Monoclinic SrTi3O7 from first principles

SrTi3O7 was built from PbTi3O7 (P21/m) by replacing Pb by Sr.

VASP relaxed the cell in r2SCAN, with PBE PAW potentials (O, Ti_sv, Sr_sv), a 520 eV cutoff, Gaussian smearing of 0.02 eV. That geometry also served for evGW0@PBEsol (VASP). A copy was also relaxed with PBEsol (VASP).

Computing times, on virtual CPUs of a shared Intel Xeon server
Method | k-points | One run
r2SCAN (VASP) | 3×6×2 | 3.9 min on 4 CPUs
PBEsol (VASP) | 3×6×2 | 3.9 min on 2 CPUs
MGGAC (VASP) | 3×6×2 | 4.3 min on 4 CPUs
r2SCAN0 (VASP) | 2×3×1 | 5.9 min on 8 CPUs
HSE06 (VASP) | 2×3×1 | 4.8 min on 8 CPUs
evGW0@PBEsol (VASP) | 2×4×1 | 25 min on 16 CPUs
evGW0+BSE (VASP) | 4×6×2 | 37 min on 16 CPUs
One run is the wall time to compute the 22-atom cell from scratch, at fixed geometry with those k-points, plus any analysis of its bands, orbitals and charges, which differs between methods. The time of a method with +BSE in its name includes its semilocal bands and screening, but not the run whose gap it borrows.

The evGW0@PBEsol gap is rough, as its basis and k-mesh aren't fully converged. Optical values are for the mean permittivity over polarisations, from direct transitions, broadened by 0.1 eV or more, and lack excitons, local fields and phonons. They have a k-mesh of their own (4×8×4), which can leave them a few per cent off. For evGW0@PBEsol they come from the transitions of r2SCAN, all moved by the difference between the direct gaps, which can jump by a few tenths of an eV where that gap changes its k-point or its bands. The onset of absorption is not the band gap. In tests on known crystals, it was typically 23% too low in PBEsol and 8% too low in r2SCAN. In tests on transparent crystals, the index at 589 nm was typically 11% too high in PBEsol and 6% too high in r2SCAN.

Property | r2SCAN | evGW0@PBEsol | PBEsol
Band gap (eV) | 2.85 | 5.03 | 2.45
Formation energy (eV/atom) | −3.421 | n/a | −3.212
Volume per atom (Å³) | 12.24 | n/a | 12.08
Onset of strong absorption (10 per μm), in eV | 3.79 | 5.79 | 3.38
Reflectance at 589 nm (%) | 16.7 | 12.4 | 19.6
Refractive index at 589 nm | 2.39 | 2.09 | 2.59

In r2SCAN the gap is indirect; the valence edge is mainly O p; the conduction edge is mainly Ti d. Excitons were added by the Bethe-Salpeter equation (evGW0+BSE, in VASP), on r2SCAN bands moved rigidly to the gap of evGW0@PBEsol. In tests, such excitons' binding energies lay 10 to 90% above those of published calculations. The ions are held still. In a polar crystal their screening weakens the real binding, at times severalfold if it is well under 1 eV. The equation's k-mesh and limited bands can put its refractive index 5% off, or 10% near the absorption edge. Too narrow a borrowed gap puts the excitons too low by as much, and an index too high. In evGW0+BSE, the lowest direct exciton's binding energy is 0.62 eV and the mean refractive index at 589 nm is 2.14. The binding energy counts from the smallest direct gap, and that exciton is dark or weak.

data_SrTi3O7
_symmetry_space_group_name_H-M 'P21/m'
_symmetry_Int_Tables_number 11
_cell_length_a 6.644
_cell_length_b 3.81
_cell_length_c 10.735
_cell_angle_alpha 90
_cell_angle_beta 97.77
_cell_angle_gamma 90
loop_
_atom_site_label
_atom_site_fract_x
_atom_site_fract_y
_atom_site_fract_z
O1 0.7509 0.25 0.177
O2 0.6465 0.25 0.5232
O3 0.4812 0.75 0.0749
O4 0.4437 0.25 0.29
O5 0.2409 0.25 0.6154
O6 0.1725 0.25 0.0692
O7 0.0533 0.25 0.3563
Ti1 0.7453 0.25 0.3429
Ti2 0.4434 0.25 0.0995
Ti3 0.3061 0.25 0.4341
Sr1 0.0019 0.25 0.8423